Crystal record: Ca2IrZnO6 (R3)

This crystal was built from Mg2IrZnO6 (R3) by replacing Mg by Ca.

How was it computed?
The geometry is from r2SCAN (VASP, 520 eV cutoff) under symmetry constraints. Values from PBEsol (VASP) and the machine-learned potential MACE-MPA-0 follow a separate relaxation.

Computing times, on virtual CPUs of a shared Intel Xeon server
Method | k-points | One run
r2SCAN (VASP) | 8×8×8 | 6.3 min on 16 CPUs
PBEsol (VASP) | 8×8×8 | 3.2 min on 6 CPUs
MACE-MPA-0 | n/a | under 1 s on 1 CPU
One run is the wall time to compute the 10-atom cell from scratch, at fixed geometry with those k-points, plus any analysis of its bands, orbitals and charges, which differs between methods.

Spin-orbit coupling is left out of the properties listed below, though the crystal holds Ir. The spins were started parallel, and another order may lie lower.

What does the calculation predict?
Property | Method and value
Band gap (eV) | r2SCAN gives 0.47, PBEsol gives 0.00
Formation energy (eV/atom) | r2SCAN gives −1.993, PBEsol gives −1.847, MACE-MPA-0 gives −1.909
Spin moment per atom (μB) | r2SCAN gives 0.30, PBEsol gives 0.28
Volume per atom (Å³) | r2SCAN gives 11.79, PBEsol gives 11.69, MACE-MPA-0 gives 12.26
Bulk modulus (GPa) | MACE-MPA-0 gives 103

In r2SCAN the valence edge is mainly O p and Ir d; the conduction edge is mainly Ir d and O p.

What is known of its stability?
At 0 K, MACE-MPA-0 finds no imaginary vibration in a supercell of 80 atoms.

Where are the atoms?
The crystal is trigonal (R3). Its primitive cell in extended XYZ format, in Å:
10
Lattice="2.7742 -4.4209 -1.6017 0 -4.4209 3.2033 -2.7742 -4.4209 -1.6017" pbc="T T T"
O -1.061 -5.122 1.166
O 1.54 -5.122 0.336
O -0.479 -5.122 -1.501
O 1.119 -7.355 2.026
O 1.195 -7.355 -1.982
O -2.314 -7.355 -0.044
Ca 0 -0.502 0
Ca 0 -7.113 0
Zn 0 -10.541 0
Ir 0 -3.97 0